Monoclinic Na2AgBi3S6 from first principles

The starting structure is that of NaBiS2 (R-3m), with 1/3 of the Na replaced by Ag in one ordered arrangement.

Structure relaxed by PBE in a DFT program. Also run on that structure: the hybrid HSE06. Relaxed separately: the machine-learned potential PET-MAD-S 1.6.

Computing times, on virtual CPUs of a shared Intel Xeon (Granite Rapids) server
Method | k-points | One run
PBE | 6×4×6 | 2.3 min on 1 CPU
r2SCAN | 6×4×6 | 3.1 min on 1 CPU
HSE06 | 4×2×4 | 6.6 min on 2 CPUs
PET-MAD-S 1.6 | n/a | under 1 s on 1 CPU
One run is the wall time to compute the 12-atom cell from scratch, at fixed geometry with those k-points, plus any analysis of its bands, orbitals and charges, which differs between methods.

The HSE06 k-mesh misses a band edge, which was reached by a step of 0.22 eV along the PBE bands. Spin-orbit coupling is left out of the properties listed below, though the crystal holds Bi. The formation energy's elemental references include the S8 molecule. In PBE, the valence edge lies off the points of symmetry and was only roughly located, which at times puts the hole mass 10% or more off. A review of the runs doubts the band gap from HSE06, as the step to a band edge, which was taken from another method's bands, may not hold here.

Band gap (eV): PBE gives 0.88, HSE06 gives 1.57
Formation energy (eV/atom): PBE gives −0.583, PET-MAD-S 1.6 gives −0.716
Volume per atom (Å³): PBE gives 23.84, PET-MAD-S 1.6 gives 23.40
Harmonic-mean electron mass (m_e): PBE gives 0.244
Harmonic-mean hole mass (m_e): PBE gives 0.51
Highest TO phonon at Γ (cm⁻¹): PBE gives 254, PET-MAD-S 1.6 gives 256

In PBE the gap is indirect; the valence edge is mainly S p; the conduction edge is mainly Bi p and S s.

At 0 K, PBE finds it unstable against strain.

The crystal is monoclinic (C2/m). Its primitive cell in extended XYZ format, in Å:
12
Lattice="0.7692 -3.9796 0 2.2958 0.4437 -6.7309 7.6149 3.5359 6.7309" pbc="T T T"
Na 3.815 0.737 -1.139
Na 6.865 -0.737 1.139
S 2.281 -1.623 -0.466
S 8.399 1.623 0.466
S 4.473 0.864 1.735
S 2.933 0.567 -3.95
S 7.747 -0.567 3.95
S 6.207 -0.864 -1.735
Ag 1.532 -1.768 -3.365
Bi 5.387 1.041 4.478
Bi 0 0 0
Bi 5.293 -1.041 -4.478